Relaxed structures: Li2CuW2O8

In Li2CuW2O8, a fraction x of the Li atoms was replaced by Na. Every composition used one cell of 13 atoms with 2 of these sites, and the atoms and the lattice relaxed.

Li2CuW2O8 (P-1), spin-polarized, relaxed in LDA+U (SIESTA):
{"group": "P-1", "cell": {"a": 4.869, "b": 5.468, "c": 5.794, "alpha": 70.78, "beta": 87.0, "gamma": 64.88}, "sites": [["Cu", "1e", 0.5, 0.5, 0], ["Li", "2i", 0.0476, 0.4317, 0.7522], ["O", "2i", 0.1597, 0.7768, 0.6568], ["O", "2i", 0.2368, 0.7451, 0.1824], ["O", "2i", 0.2797, 0.2665, 0.0773], ["O", "2i", 0.3222, 0.2215, 0.5476], ["W", "2i", 0.2726, 0.9656, 0.3354]]}

NaLiCuW2O8 (P1), spin-polarized, relaxed in LDA+U (SIESTA):
13
Lattice="4.9675 0.1314 -0.1103 2.1729 5.1121 0.1354 0.4844 1.8599 5.6221" pbc="T T T"
O 2.034 1.569 0.494
O 3.106 4.198 1.083
Na 6.103 3.564 1.384
O 4.791 1.803 1.851
W 3.614 5.615 2.019
O 5.214 5.012 2.637
O 2.346 2.205 3.118
W 3.967 1.501 3.615
O 2.747 5.215 3.752
Li 1.553 3.59 4.386
O 4.691 2.88 4.509
O 5.581 5.496 5.088
Cu 4.056 4.454 5.582
